Relaxed structures: Pb2STe

In Pb2STe, every Pb atom was replaced by Cd or Sn. Each began in the structure of Pb2STe, and the atoms and the lattice relaxed within its symmetry.

Cd2STe (C2/m), unstable to distortion according to a learned potential, relaxed in PBEsol (VASP):
{"group": "C2/m", "cell": {"a": 7.057, "b": 12.162, "c": 6.935, "beta": 108.79}, "sites": [["Cd", "4i", 0.2034, 0, 0.7371], ["Cd", "8j", 0.2266, 0.165, 0.2544], ["S", "2a", 0, 0, 0], ["S", "4h", 0, 0.1626, 0.5], ["Te", "2d", 0, 0.5, 0.5], ["Te", "4g", 0, 0.3367, 0]]}

Sn2STe (C2/m), unstable to distortion according to a learned potential, relaxed in PBEsol (VASP):
{"group": "C2/m", "cell": {"a": 7.209, "b": 13.221, "c": 7.343, "beta": 110.81}, "sites": [["S", "2a", 0, 0, 0], ["S", "4h", 0, 0.1906, 0.5], ["Sn", "4i", 0.2054, 0, 0.7437], ["Sn", "8j", 0.2354, 0.1683, 0.2621], ["Te", "2d", 0, 0.5, 0.5], ["Te", "4g", 0, 0.3473, 0]]}

Sn2STe (C2/m), held on the lattice of Pb2STe, relaxed in PBEsol (VASP):
{"group": "C2/m", "cell": {"a": 7.515, "b": 13.227, "c": 7.545, "beta": 109.62}, "sites": [["S", "2a", 0, 0, 0], ["S", "4h", 0, 0.1894, 0.5], ["Sn", "4i", 0.2162, 0, 0.7654], ["Sn", "8j", 0.2435, 0.1697, 0.2713], ["Te", "2d", 0, 0.5, 0.5], ["Te", "4g", 0, 0.3431, 0]]}
